Relaxed structures: SrCu2O3

In SrCu2O3, one Cu atom in 12 was replaced by Sb or Bi. All runs used one cell of 36 atoms, in which the atoms and the lattice relaxed.

Sb substituting for Cu in SrCu2O3 (Cmmm), 1 in 12, relaxed in r2SCAN:
36
Lattice="3.9578 -0.1007 -7.0728 -5.9352 -5.7842 -0.083 -5.9355 5.7845 0.0846" pbc="T T T"
Cu -3.904 -4.03 -5.535
O -4.048 -2.111 -5.498
O -1.947 -3.918 -5.437
O -5.932 -0.077 -5.378
Cu -2.029 1.756 -5.445
O -1.882 3.677 -5.411
O 0.001 -2.065 -5.312
Cu -1.98 -2.02 -5.343
O -2.017 -0.135 -5.296
O 2.016 -0.135 -5.307
Cu -5.933 1.832 -5.348
O 0.002 1.8 -5.332
O -3.986 1.868 -5.344
Cu -3.953 3.766 -5.259
Sb -5.933 -2.095 -4.691
Sr -0.002 -0.102 -3.551
Sr -7.983 0.121 -3.484
Sr -3.884 0.123 -3.47
Cu -3.972 -3.862 -1.81
O -5.936 -3.816 -1.828
O -7.939 -1.961 -1.812
O -3.934 -1.962 -1.786
Cu -5.938 -1.888 -1.817
Cu -1.974 -1.906 -1.778
O -9.901 0.008 -1.796
O -5.931 0.035 -1.752
O -1.973 0.007 -1.768
Cu -5.934 1.922 -1.703
Cu -1.964 1.921 -1.705
O -7.921 1.982 -1.74
O -3.948 1.98 -1.717
O -5.932 3.81 -1.708
Cu -3.957 3.877 -1.72
Sr -3.963 -0.06 -0.008
Sr -7.922 -0.021 -0.023
Sr -5.921 5.77 0.049

Sb substituting for Cu in SrCu2O3 (Cmmm), 1 in 12, relaxed in PBEsol:
36
Lattice="3.9413 -0.107 -7.0164 -5.9106 -5.7664 -0.0877 -5.9111 5.767 0.0891" pbc="T T T"
Cu -3.893 -4.024 -5.506
O -1.937 -3.91 -5.406
O -4.011 -2.114 -5.448
Cu -2.016 1.745 -5.412
O -1.893 3.657 -5.356
O -0.001 -2.061 -5.275
Cu -1.975 -2.017 -5.302
O -5.906 -0.077 -5.319
O 2.011 -0.138 -5.256
Cu -5.909 1.821 -5.312
O 0.002 1.776 -5.295
O -3.972 1.859 -5.306
O -2.013 -0.138 -5.247
Cu -3.934 3.751 -5.213
Sb -5.908 -2.103 -4.626
Sr -0.003 -0.11 -3.524
Sr -7.953 0.131 -3.455
Sr -3.865 0.135 -3.443
Cu -3.955 -3.854 -1.801
O -5.911 -3.806 -1.841
O -7.907 -1.956 -1.808
O -3.917 -1.957 -1.788
Cu -5.914 -1.878 -1.823
Cu -1.965 -1.899 -1.765
O -9.859 0.006 -1.775
O -5.907 0.034 -1.736
O -1.964 0.006 -1.75
Cu -5.91 1.913 -1.675
Cu -1.955 1.911 -1.685
O -7.889 1.975 -1.721
O -3.931 1.973 -1.699
O -5.907 3.797 -1.684
Cu -3.941 3.867 -1.708
Sr -3.946 -0.068 -0.011
Sr -7.891 -0.025 -0.018
Sr -5.894 5.749 0.058

Bi substituting for Cu in SrCu2O3 (Cmmm), 1 in 12, relaxed in r2SCAN:
36
Lattice="3.9584 -0.182 -7.0509 -5.9367 -5.8199 -0.1513 -5.937 5.8203 0.1522" pbc="T T T"
Sr -4.008 -0.198 -7.033
Cu -3.916 -4.126 -5.597
O -1.945 -3.987 -5.493
O -3.984 -2.218 -5.501
Cu -1.991 -2.087 -5.352
Cu -2.041 1.694 -5.441
O -0.009 -2.131 -5.315
O -2.052 -0.196 -5.261
O 2.031 -0.196 -5.27
O -5.947 -0.086 -5.279
O -0.01 1.669 -5.335
Cu -5.947 1.801 -5.304
O -4.01 1.832 -5.315
O -1.973 3.604 -5.338
Cu -3.964 3.732 -5.182
Bi -5.946 -2.239 -4.535
Sr -0.014 -0.179 -3.539
Sr -7.999 0.141 -3.446
Sr -3.889 0.139 -3.436
Cu -3.983 -3.892 -1.859
O -5.946 -3.82 -1.922
O -7.94 -1.98 -1.829
O -3.958 -1.98 -1.8
Cu -1.987 -1.927 -1.764
O -9.921 -0.002 -1.763
Cu -5.953 -1.895 -1.686
O -5.949 0.024 -1.714
O -1.97 -0.003 -1.741
Cu -1.972 1.925 -1.686
O -7.939 1.992 -1.701
O -3.954 1.986 -1.692
Cu -5.948 1.922 -1.646
O -5.941 3.812 -1.621
Cu -3.964 3.89 -1.646
Sr -3.958 -0.045 0
Sr -5.916 5.793 0.143

Bi substituting for Cu in SrCu2O3 (Cmmm), 1 in 12, relaxed in PBEsol:
36
Lattice="3.9389 -0.1974 -7.0041 -5.907 -5.8012 -0.1633 -5.9075 5.8018 0.1645" pbc="T T T"
Sr -3.995 -0.213 -6.977
Cu -3.904 -4.135 -5.585
O -1.938 -3.985 -5.481
O -3.96 -2.238 -5.491
Cu -2.023 1.668 -5.418
Cu -1.986 -2.092 -5.332
O -0.009 -2.136 -5.29
O -0.012 1.627 -5.304
Cu -5.917 1.779 -5.272
O -3.987 1.815 -5.281
O -1.967 3.568 -5.307
O -2.057 -0.212 -5.207
O 2.034 -0.211 -5.218
O -5.918 -0.099 -5.222
Cu -3.939 3.708 -5.14
Bi -5.915 -2.262 -4.482
Sr -0.016 -0.196 -3.517
Sr -3.873 0.149 -3.406
Sr -7.955 0.151 -3.416
O -5.916 -3.799 -1.954
Cu -3.964 -3.882 -1.862
O -7.901 -1.972 -1.838
O -3.937 -1.972 -1.807
Cu -5.924 -1.88 -1.674
Cu -1.977 -1.918 -1.749
O -9.875 -0.002 -1.742
O -5.919 0.026 -1.685
O -1.956 -0.003 -1.72
Cu -1.961 1.917 -1.671
O -7.902 1.986 -1.679
O -3.932 1.981 -1.671
Cu -5.918 1.914 -1.607
O -5.911 3.799 -1.592
Cu -3.943 3.881 -1.629
Sr -3.933 -0.051 -0.001
Sr -5.883 5.77 0.161
